Relaxed structures: Cu3NbSeTe3

In Cu3NbSeTe3, one Se atom in 4 was replaced by Cl or Br. All runs used one cell of 32 atoms, in which the atoms and the lattice relaxed.

Cu3NbSeTe3 (R3m), relaxed in r2SCAN:
{"group": "R3m", "cell": {"a": 8.279, "c": 10.336}, "sites": [["Cu", "9b", 0.0049, 0.5024, 0.667], ["Nb", "3a", 0, 0, 0.1674], ["Se", "3a", 0, 0, 0.931], ["Te", "9b", 0.1742, 0.3484, 0.2527]]}

Cu3NbSeTe3 (R3m), relaxed in r2SCAN+D3(BJ):
{"group": "R3m", "cell": {"a": 8.192, "c": 10.194}, "sites": [["Cu", "9b", 0.005, 0.5025, 0.6667], ["Nb", "3a", 0, 0, 0.1676], ["Se", "3a", 0, 0, 0.9276], ["Te", "9b", 0.176, 0.352, 0.254]]}

Cl substituting for Se in Cu3NbSeTe3 (R3m), 1 in 4, relaxed in r2SCAN:
{"group": "R3m", "cell": {"a": 16.569, "c": 10.342}, "sites": [["Cl", "3a", 0, 0, 0.0668], ["Cu", "9b", 0.0893, 0.1786, 0.9907], ["Cu", "9b", 0.1698, 0.0849, 0.6673], ["Cu", "18c", 0.0026, 0.2509, 0.3345], ["Nb", "3a", 0, 0, 0.8362], ["Nb", "9b", 0.1667, 0.3334, 0.1679], ["Se", "9b", 0.0004, 0.5002, 0.0713], ["Te", "9b", 0.0867, 0.1734, 0.7441], ["Te", "9b", 0.159, 0.0795, 0.4152], ["Te", "18c", 0.0865, 0.4118, 0.7484]]}

Cl substituting for Se in Cu3NbSeTe3 (R3m), 1 in 4, relaxed in PBEsol:
{"group": "R3m", "cell": {"a": 16.256, "c": 10.19}, "sites": [["Cl", "3a", 0, 0, 0.067], ["Cu", "9b", 0.087, 0.1739, 0.9929], ["Cu", "9b", 0.17, 0.085, 0.6671], ["Cu", "18c", 0.0022, 0.2511, 0.3341], ["Nb", "3a", 0, 0, 0.8345], ["Nb", "9b", 0.0004, 0.5002, 0.8341], ["Se", "9b", 0.0007, 0.5003, 0.0745], ["Te", "9b", 0.0883, 0.1767, 0.7435], ["Te", "9b", 0.1563, 0.0781, 0.4145], ["Te", "18c", 0.0888, 0.4106, 0.7473]]}

Cl substituting for Se in Cu3NbSeTe3 (R3m), 1 in 4, relaxed in r2SCAN+D3(BJ):
{"group": "R3m", "cell": {"a": 16.375, "c": 10.203}, "sites": [["Cl", "3a", 0, 0, 0.071], ["Cu", "9b", 0.0876, 0.1753, 0.9922], ["Cu", "9b", 0.1698, 0.0849, 0.6673], ["Cu", "18c", 0.0024, 0.2511, 0.3345], ["Nb", "3a", 0, 0, 0.8363], ["Nb", "9b", 0.0002, 0.5001, 0.8342], ["Se", "9b", 0.0004, 0.5002, 0.0745], ["Te", "9b", 0.0877, 0.1754, 0.743], ["Te", "9b", 0.1573, 0.0786, 0.4138], ["Te", "18c", 0.0881, 0.4112, 0.7469]]}

Br substituting for Se in Cu3NbSeTe3 (R3m), 1 in 4, relaxed in r2SCAN:
{"group": "R3m", "cell": {"a": 16.591, "c": 10.34}, "sites": [["Br", "3a", 0, 0, 0.08], ["Cu", "9b", 0.0888, 0.1775, 0.9914], ["Cu", "9b", 0.1698, 0.0849, 0.6669], ["Cu", "18c", 0.0028, 0.2508, 0.334], ["Nb", "3a", 0, 0, 0.8348], ["Nb", "9b", 0.1668, 0.3337, 0.1671], ["Se", "9b", 0.0003, 0.5002, 0.0706], ["Te", "9b", 0.0867, 0.1734, 0.7441], ["Te", "9b", 0.159, 0.0795, 0.4148], ["Te", "18c", 0.0859, 0.4116, 0.7478]]}

Br substituting for Se in Cu3NbSeTe3 (R3m), 1 in 4, relaxed in PBEsol:
{"group": "R3m", "cell": {"a": 16.284, "c": 10.182}, "sites": [["Br", "3a", 0, 0, 0.0808], ["Cu", "9b", 0.0871, 0.1742, 0.9929], ["Cu", "9b", 0.1699, 0.085, 0.6668], ["Cu", "18c", 0.0026, 0.2509, 0.3337], ["Nb", "3a", 0, 0, 0.8336], ["Nb", "9b", 0.1667, 0.3334, 0.1668], ["Se", "9b", 0.0005, 0.5002, 0.074], ["Te", "9b", 0.0882, 0.1765, 0.7432], ["Te", "9b", 0.1561, 0.078, 0.4138], ["Te", "18c", 0.0879, 0.4103, 0.7467]]}

Br substituting for Se in Cu3NbSeTe3 (R3m), 1 in 4, relaxed in r2SCAN+D3(BJ):
{"group": "R3m", "cell": {"a": 16.402, "c": 10.201}, "sites": [["Br", "3a", 0, 0, 0.0839], ["Cu", "9b", 0.0877, 0.1753, 0.9921], ["Cu", "9b", 0.1698, 0.0849, 0.6671], ["Cu", "18c", 0.0027, 0.251, 0.334], ["Nb", "3a", 0, 0, 0.8348], ["Nb", "9b", 0.1667, 0.3334, 0.1669], ["Se", "9b", 0.0004, 0.5002, 0.0739], ["Te", "9b", 0.0877, 0.1753, 0.7427], ["Te", "9b", 0.1573, 0.0786, 0.4135], ["Te", "18c", 0.0873, 0.4109, 0.7464]]}

Br substituting for Se in Cu3NbSeTe3 (R3m), 1 in 4, relaxed in HSE06:
{"group": "R3m", "cell": {"a": 16.726, "c": 10.498}, "sites": [["Br", "3a", 0, 0, 0.0724], ["Cu", "9b", 0.0887, 0.1775, 0.9918], ["Cu", "9b", 0.17, 0.085, 0.6668], ["Cu", "18c", 0.0024, 0.2506, 0.3338], ["Nb", "3a", 0, 0, 0.8322], ["Nb", "9b", 0.1668, 0.3337, 0.1671], ["Se", "9b", 0.0005, 0.5002, 0.0652], ["Te", "9b", 0.0857, 0.1713, 0.7461], ["Te", "9b", 0.1611, 0.0806, 0.4172], ["Te", "18c", 0.0849, 0.4127, 0.7499]]}
